Relaxed structures: Co3NiSi8

In Co3NiSi8, one Ni atom in 4 was replaced by Fe or Cu. All runs used one cell of 48 atoms, in which the atoms and the lattice relaxed.

Co3NiSi8 (I4/mmm), relaxed in r2SCAN:
{"group": "I4/mmm", "cell": {"a": 5.321, "c": 10.656}, "sites": [["Co", "2a", 0, 0, 0], ["Co", "4d", 0, 0.5, 0.25], ["Ni", "2b", 0, 0, 0.5], ["Si", "16m", 0.2478, 0.2478, 0.1261]]}

Fe substituting for Ni in Co3NiSi8 (I4/mmm), 1 in 4, relaxed in PBE:
{"group": "I4/mmm", "cell": {"a": 7.595, "c": 21.46}, "sites": [["Co", "4c", 0, 0.5, 0], ["Co", "4e", 0, 0, 0.2496], ["Co", "16m", 0.2489, 0.2489, 0.3746], ["Fe", "2a", 0, 0, 0], ["Ni", "2b", 0, 0, 0.5], ["Ni", "4d", 0, 0.5, 0.25], ["Si", "16n", 0, 0.2477, 0.3127], ["Si", "16n", 0, 0.2481, 0.1865], ["Si", "16n", 0, 0.2486, 0.0624], ["Si", "16n", 0, 0.2532, 0.437]]}

Fe substituting for Ni in Co3NiSi8 (I4/mmm), 1 in 4, relaxed in r2SCAN:
{"group": "I4/mmm", "cell": {"a": 7.53, "c": 21.28}, "sites": [["Co", "4c", 0, 0.5, 0], ["Co", "4e", 0, 0, 0.2497], ["Co", "16m", 0.249, 0.249, 0.3746], ["Fe", "2a", 0, 0, 0], ["Ni", "2b", 0, 0, 0.5], ["Ni", "4d", 0, 0.5, 0.25], ["Si", "16n", 0, 0.2478, 0.3127], ["Si", "16n", 0, 0.2481, 0.1866], ["Si", "16n", 0, 0.2487, 0.0624], ["Si", "16n", 0, 0.2532, 0.437]]}

Cu substituting for Ni in Co3NiSi8 (I4/mmm), 1 in 4, relaxed in PBE:
{"group": "I4/mmm", "cell": {"a": 7.601, "c": 21.537}, "sites": [["Co", "4c", 0, 0.5, 0], ["Co", "4e", 0, 0, 0.2503], ["Co", "16m", 0.2498, 0.2498, 0.125], ["Cu", "2a", 0, 0, 0], ["Ni", "2b", 0, 0, 0.5], ["Ni", "4d", 0, 0.5, 0.25], ["Si", "16n", 0, 0.2477, 0.1874], ["Si", "16n", 0, 0.2479, 0.313], ["Si", "16n", 0, 0.251, 0.4368], ["Si", "16n", 0, 0.2571, 0.0644]]}

Cu substituting for Ni in Co3NiSi8 (I4/mmm), 1 in 4, relaxed in r2SCAN:
{"group": "I4/mmm", "cell": {"a": 7.539, "c": 21.326}, "sites": [["Co", "4c", 0, 0.5, 0], ["Co", "4e", 0, 0, 0.2502], ["Co", "16m", 0.2498, 0.2498, 0.125], ["Cu", "2a", 0, 0, 0], ["Ni", "2b", 0, 0, 0.5], ["Ni", "4d", 0, 0.5, 0.25], ["Si", "16n", 0, 0.2477, 0.1874], ["Si", "16n", 0, 0.2479, 0.313], ["Si", "16n", 0, 0.2511, 0.4369], ["Si", "16n", 0, 0.2571, 0.0644]]}
